Relaxed structures: Zr2AgAl2

Films of Zr2AgAl2 with (100) faces were cut to different thicknesses. Each has the bulk's composition, and bare surfaces. Indices refer to the conventional cell of the ordered crystal (P4/mbm). The in-plane lattice was held at the bulk's, and all atoms relaxed.

Zr2AgAl2 (P4/mbm), relaxed in PBEsol:
{"group": "P4/mbm", "cell": {"a": 6.621, "c": 4.261}, "sites": [["Ag", "2b", 0, 0, 0.5], ["Al", "4h", 0.1375, 0.3625, 0.5], ["Zr", "4g", 0.1635, 0.6635, 0]]}

The (100) surface of Zr2AgAl2 (P4/mbm), 6.6 Å film, relaxed in r2SCAN:
10
Lattice="6.6577 0 0 0 4.3079 0 0 0 18.4769" pbc="T T F"
Al 0.902 2.154 6.574
Zr 5.381 0 6.745
Ag 3.353 2.154 7.59
Al 5.817 2.154 8.485
Zr 1.191 0 8.582
Zr 4.52 0 9.895
Al 2.488 2.154 9.992
Ag 0.024 2.154 10.887
Zr 2.052 0 11.732
Al 4.231 2.154 11.903

The (100) surface of Zr2AgAl2 (P4/mbm), 6.6 Å film, relaxed in PBEsol:
10
Lattice="6.6209 0 0 0 4.2607 0 0 0 18.4769" pbc="T T F"
Al 0.922 2.13 6.595
Zr 5.329 0 6.789
Ag 3.347 2.13 7.588
Al 5.789 2.13 8.512
Zr 1.165 0 8.603
Zr 4.475 0 9.874
Al 2.479 2.13 9.964
Ag 0.037 2.13 10.889
Zr 2.018 0 11.688
Al 4.232 2.13 11.882

The (100) surface of Zr2AgAl2 (P4/mbm), 9.9 Å film, relaxed in r2SCAN:
15
Lattice="6.6577 0 0 0 4.3079 0 0 0 21.7878" pbc="T T F"
Al 0.878 2.154 6.481
Zr 5.426 0 6.652
Ag 3.351 2.154 7.609
Al 5.845 2.154 8.442
Zr 1.189 0 8.528
Zr 4.528 0 9.833
Al 2.414 2.154 9.993
Ag 0 2.154 10.894
Al 4.244 2.154 11.794
Zr 2.13 0 11.955
Zr 5.468 0 13.26
Al 0.812 2.154 13.346
Ag 3.307 2.154 14.179
Zr 1.231 0 15.136
Al 5.78 2.154 15.306

The (100) surface of Zr2AgAl2 (P4/mbm), 9.9 Å film, relaxed in PBEsol:
15
Lattice="6.6209 0 0 0 4.2607 0 0 0 21.7878" pbc="T T F"
Al 0.889 2.13 6.508
Zr 5.376 0 6.694
Ag 3.335 2.13 7.624
Al 5.81 2.13 8.466
Zr 1.167 0 8.552
Zr 4.499 0 9.84
Al 2.4 2.13 9.994
Ag 0 2.13 10.894
Al 4.22 2.13 11.794
Zr 2.122 0 11.948
Zr 5.454 0 13.236
Al 0.811 2.13 13.322
Ag 3.286 2.13 14.163
Zr 1.245 0 15.094
Al 5.732 2.13 15.28

The (100) surface of Zr2AgAl2 (P4/mbm), 13.2 Å film, relaxed in r2SCAN:
20
Lattice="6.6577 0 0 0 4.3079 0 0 0 25.0986" pbc="T T F"
Al 0.869 2.154 6.447
Zr 5.418 0 6.63
Ag 3.35 2.154 7.603
Al 5.855 2.154 8.418
Zr 1.201 0 8.481
Zr 4.515 0 9.802
Al 2.383 2.154 9.972
Ag 6.637 2.154 10.886
Al 4.208 2.154 11.793
Zr 2.18 0 11.946
Zr 5.509 0 13.153
Al 0.879 2.154 13.305
Ag 3.308 2.154 14.213
Al 5.712 2.154 15.126
Zr 1.186 0 15.296
Zr 4.53 0 16.617
Al 2.526 2.154 16.68
Ag 0.022 2.154 17.496
Zr 2.09 0 18.468
Al 4.198 2.154 18.651

The (100) surface of Zr2AgAl2 (P4/mbm), 13.2 Å film, relaxed in PBEsol:
20
Lattice="6.6209 0 0 0 4.2607 0 0 0 25.0986" pbc="T T F"
Al 0.881 2.13 6.487
Zr 5.371 0 6.682
Ag 3.334 2.13 7.628
Zr 1.176 0 8.521
Al 5.82 2.13 8.457
Zr 4.484 0 9.817
Al 2.374 2.13 9.984
Ag 6.608 2.13 10.9
Al 4.194 2.13 11.794
Zr 2.174 0 11.952
Zr 5.484 0 13.147
Al 0.883 2.13 13.304
Ag 3.297 2.13 14.198
Al 5.684 2.13 15.115
Zr 1.173 0 15.282
Zr 4.487 0 16.578
Al 2.509 2.13 16.641
Ag 0.024 2.13 17.471
Zr 2.061 0 18.417
Al 4.192 2.13 18.611

The (100) surface of Zr2AgAl2 (P4/mbm), 16.6 Å film, relaxed in r2SCAN:
25
Lattice="6.6577 0 0 0 4.3079 0 0 0 28.4095" pbc="T T F"
Al 0.874 2.154 6.441
Zr 5.423 0 6.62
Ag 3.354 2.154 7.592
Al 5.859 2.154 8.411
Zr 1.203 0 8.479
Zr 4.52 0 9.791
Al 2.394 2.154 9.961
Ag 6.648 2.154 10.881
Al 4.218 2.154 11.779
Zr 2.206 0 11.935
Zr 5.544 0 13.119
Al 0.915 2.154 13.291
Ag 3.329 2.154 14.205
Al 5.743 2.154 15.119
Zr 1.114 0 15.291
Zr 4.451 0 16.474
Al 2.44 2.154 16.63
Ag 0.01 2.154 17.528
Al 4.263 2.154 18.448
Zr 2.138 0 18.618
Zr 5.455 0 19.93
Al 0.799 2.154 19.998
Ag 3.304 2.154 20.818
Zr 1.235 0 21.79
Al 5.784 2.154 21.969

The (100) surface of Zr2AgAl2 (P4/mbm), 16.6 Å film, relaxed in PBEsol:
25
Lattice="6.6209 0 0 0 4.2607 0 0 0 28.4095" pbc="T T F"
Al 0.88 2.13 6.491
Zr 5.371 0 6.681
Ag 3.333 2.13 7.625
Zr 1.172 0 8.53
Al 5.818 2.13 8.459
Zr 4.483 0 9.815
Al 2.38 2.13 9.982
Ag 6.612 2.13 10.905
Al 4.197 2.13 11.793
Zr 2.194 0 11.948
Zr 5.517 0 13.121
Al 0.913 2.13 13.297
Ag 3.31 2.13 14.205
Al 5.708 2.13 15.112
Zr 1.104 0 15.288
Zr 4.427 0 16.462
Al 2.424 2.13 16.616
Ag 0.008 2.13 17.505
Al 4.241 2.13 18.427
Zr 2.138 0 18.595
Zr 5.449 0 19.88
Al 0.803 2.13 19.95
Ag 3.288 2.13 20.784
Zr 1.25 0 21.728
Al 5.741 2.13 21.918
